Computed properties of NbMo3Pd8 (C2/m)

NbMo3Pd8 was built from TaPd2 (Immm) by replacing 25% of the Ta by Nb in an ordered pattern, then replacing Ta by Mo.

The geometry is from PBEsol (our DFT code, 420 eV cutoff) under symmetry constraints. Values from the hybrid HSE06 (our DFT code) and the machine-learned potential PET-OMat-S follow a separate relaxation.

Computing times, on virtual CPUs of a shared AMD EPYC server
Method | k-points | One run
PBEsol (our DFT code) | 7×5×5 | 62 s on 1 CPU
mBEEF (VASP) | 7×5×5 | not given
r2SCAN (our DFT code) | 7×5×5 | 61 s on 1 CPU
HSE06 (our DFT code) | 7×5×5 | 61 s on 8 CPUs
PET-OMat-S | n/a | under 1 s on 1 CPU
One run is the wall time to compute the 12-atom cell from scratch, at fixed geometry with those k-points, plus any analysis of its bands, orbitals and charges, which differs between methods.

HSE06 tends to make a metal's bands too wide and its moments too large, so a GGA is often nearer to measurement. The density of states is a broadened average over interpolated bands, and can be 20% or more from the value at the Fermi level itself.

The crystal is monoclinic (C2/m). Its primitive cell in POSCAR format:
NbMo3Pd8
1.0
-2.7457 -3.9184 0
-4.1158 1.9572 -4.1032
4.1158 -1.9572 -4.1032
Pd Nb Mo
8 1 3
Direct
0.7505 0.4165 0.9155
0 0.6641 0.6641
0.2495 0.9155 0.4165
0.5 0.1659 0.1659
0 0.3359 0.3359
0.2495 0.5835 0.0845
0.5 0.8341 0.8341
0.7505 0.0845 0.5835
0 0 0
0.2564 0.2546 0.7454
0.5 0.5 0.5
0.7436 0.7454 0.2546

Formation energy (eV/atom): PBEsol gives −0.230, HSE06 gives −0.235, PET-OMat-S gives −0.193
Volume per atom (Å³): PBEsol gives 14.70, HSE06 gives 14.83, PET-OMat-S gives 15.33
Bulk modulus (GPa): PBEsol gives 244, PET-OMat-S gives 197
Density of states within 0.4 eV of E_F (states/eV per atom): PBEsol gives 0.63, HSE06 gives 0.46
Shear modulus (GPa): PBEsol gives 108, PET-OMat-S gives 83
Debye temperature from elasticity (K): PBEsol gives 415, PET-OMat-S gives 366

It has no band gap in PBEsol, and the states at the Fermi level are mainly Mo d and Pd d. It has none in HSE06 either.

At 0 K, PBEsol finds no imaginary vibration at the zone centre.